Relaxed structures: Ni5Cu

Films of Ni5Cu with (101) faces were cut to different thicknesses. Each has the bulk's composition, and bare surfaces. Indices refer to the conventional cell of the ordered crystal (P4/mmm). On the cubic axes of the simpler crystal in which Ni and Cu aren't told apart, (101) is of the type {331}. The in-plane lattice was held at the bulk's, and all atoms relaxed.

Ni5Cu (P4/mmm), spin-polarized, relaxed in PBEsol:
{"group": "P4/mmm", "cell": {"a": 2.459, "c": 10.438}, "sites": [["Cu", "1d", 0.5, 0.5, 0.5], ["Ni", "1a", 0, 0, 0], ["Ni", "2g", 0, 0, 0.3284], ["Ni", "2h", 0.5, 0.5, 0.1651]]}

The (101) surface of Ni5Cu (P4/mmm), 4.8 Å film, spin-polarized, relaxed in PBEsol:
12
Lattice="10.7239 0 0 0 2.4592 0 0 0 16.9969" pbc="T T F"
Ni 6.656 0 6.438
Cu 4.487 1.23 6.771
Ni 1.747 1.23 7.085
Ni 10.409 0 7.437
Ni 8.264 1.23 7.738
Ni 3.231 0 8.471
Ni 5.801 0 8.526
Ni 0.768 1.23 9.259
Ni 9.347 0 9.56
Ni 7.285 1.23 9.912
Cu 4.545 1.23 10.226
Ni 2.376 0 10.559

The (101) surface of Ni5Cu (P4/mmm), 4.8 Å film, spin-polarized, relaxed in r2SCAN:
12
Lattice="10.7868 0 0 0 2.467 0 0 0 16.9969" pbc="T T F"
Ni 6.643 0 6.338
Cu 4.456 1.233 6.762
Ni 1.779 1.233 7.089
Ni 10.496 0 7.458
Ni 8.217 1.233 7.726
Ni 3.268 0 8.528
Ni 5.817 0 8.469
Ni 0.868 1.233 9.271
Ni 9.376 0 9.539
Ni 7.306 1.233 9.908
Cu 4.629 1.233 10.235
Ni 2.442 0 10.659

The (101) surface of Ni5Cu (P4/mmm), 7.2 Å film, spin-polarized, relaxed in PBEsol:
18
Lattice="10.7239 0 0 0 2.4592 0 0 0 19.3906" pbc="T T F"
Ni 6.795 0 6.63
Ni 1.374 1.23 6.644
Cu 4.753 1.23 7.237
Ni 10.154 0 7.34
Ni 2.808 0 8.087
Ni 8.223 1.23 8.083
Ni 6.24 0 8.886
Ni 0.846 1.23 8.924
Ni 9.596 0 9.695
Cu 4.234 1.23 9.695
Ni 2.228 0 10.504
Ni 7.622 1.23 10.467
Ni 5.66 0 11.303
Ni 0.245 1.23 11.308
Ni 9.038 0 12.051
Cu 3.715 1.23 12.154
Ni 7.094 1.23 12.747
Ni 1.673 0 12.76

The (101) surface of Ni5Cu (P4/mmm), 7.2 Å film, spin-polarized, relaxed in r2SCAN:
18
Lattice="10.7868 0 0 0 2.467 0 0 0 19.3906" pbc="T T F"
Ni 6.828 0 6.623
Ni 1.39 1.233 6.637
Cu 4.781 1.233 7.224
Ni 10.202 0 7.32
Ni 2.836 0 8.084
Ni 8.276 1.233 8.08
Ni 6.285 0 8.883
Ni 0.862 1.233 8.902
Ni 9.652 0 9.695
Cu 4.259 1.233 9.695
Ni 2.233 0 10.507
Ni 7.656 1.233 10.489
Ni 5.682 0 11.307
Ni 0.241 1.233 11.31
Ni 9.102 0 12.071
Cu 3.737 1.233 12.166
Ni 1.69 0 12.767
Ni 7.128 1.233 12.753

The (101) surface of Ni5Cu (P4/mmm), 9.6 Å film, spin-polarized, relaxed in PBEsol:
24
Lattice="10.7239 0 0 0 2.4592 0 0 0 21.7843" pbc="T T F"
Ni 6.803 0 6.636
Ni 1.365 1.23 6.631
Cu 4.761 1.23 7.238
Ni 10.154 0 7.339
Ni 2.801 0 8.068
Ni 8.232 1.23 8.086
Ni 6.245 0 8.896
Ni 0.841 1.23 8.922
Ni 9.587 0 9.712
Cu 4.231 1.23 9.683
Ni 2.222 0 10.5
Ni 7.623 1.23 10.492
Ni 5.683 0 11.285
Ni 0.281 1.23 11.292
Ni 9.041 0 12.072
Cu 3.673 1.23 12.102
Ni 1.659 0 12.889
Ni 7.063 1.23 12.862
Ni 5.103 0 13.716
Ni 10.397 1.23 13.699
Ni 8.474 0 14.445
Cu 3.143 1.23 14.546
Ni 1.101 0 15.149
Ni 6.539 1.23 15.153

The (101) surface of Ni5Cu (P4/mmm), 9.6 Å film, spin-polarized, relaxed in r2SCAN:
24
Lattice="10.7868 0 0 0 2.467 0 0 0 21.7843" pbc="T T F"
Ni 6.849 0 6.62
Ni 1.39 1.233 6.61
Cu 4.792 1.233 7.216
Ni 10.222 0 7.312
Ni 2.833 0 8.058
Ni 8.296 1.233 8.079
Ni 6.294 0 8.872
Ni 0.856 1.233 8.9
Ni 9.65 0 9.72
Cu 4.269 1.233 9.681
Ni 2.227 0 10.483
Ni 7.656 1.233 10.484
Ni 5.723 0 11.301
Ni 0.294 1.233 11.3
Ni 9.088 0 12.065
Cu 3.682 1.233 12.104
Ni 1.656 0 12.912
Ni 7.095 1.233 12.884
Ni 5.118 0 13.726
Ni 10.442 1.233 13.705
Ni 8.516 0 14.473
Cu 3.158 1.233 14.568
Ni 1.102 0 15.165
Ni 6.561 1.233 15.175
